TaNbMoWSe8 (Pmm2)

TaNbMoWSe8 was derived from TaNbW2Se8 (Pmm2; itself made from NbWSe4 by substitution) by replacing 50% of the W by Mo in an ordered pattern.

How was it computed?
Structure relaxed by rev-vdW-DF2 in the program VASP.

Computing times, on virtual CPUs of a shared server
Method | k-points | One run
rev-vdW-DF2 (VASP) | 10×3×6 | not given
rSCAN (GPAW) | 10×3×6 | 3.8 min on 8 CPUs
One run is the wall time to compute the 12-atom cell from scratch, at fixed geometry with those k-points, plus any analysis of its bands, orbitals and charges, which differs between methods.

The density of states is a broadened average over interpolated bands, and can be 20% or more from the value at the Fermi level itself.

Where are the atoms?
Orthorhombic, Pmm2 (No. 25), with a = 3.374 Å, b = 12.931 Å, c = 5.854 Å
Se 2h (1/2, 0.3694, 0.167), 2g (0, 0.1280, 0.000), 2g (0, 0.3666, 0.667), 2h (1/2, 0.1278, 0.500)
Nb 1d (1/2, 1/2, 0.505)
Ta 1b (0, 1/2, 0.994)
Mo 1c (1/2, 0, 0.165)
W 1a (0, 0, 0.668)

What is known of its stability?
At 0 K, local-orbital optB88-vdW in the program CP2K finds no imaginary vibration at the zone centre.

What does the calculation predict?
Property | rev-vdW-DF2
Formation energy (eV/atom) | −0.719
Volume per atom (Å³) | 21.28
Density of states within 0.4 eV of E_F (states/eV per atom) | 0.38

It has no band gap in rev-vdW-DF2, and the states at the Fermi level are mainly Nb d, Ta d and Se p. The tight-binding model GFN1-xTB disagrees on the volume per atom, giving 18.68 Å³.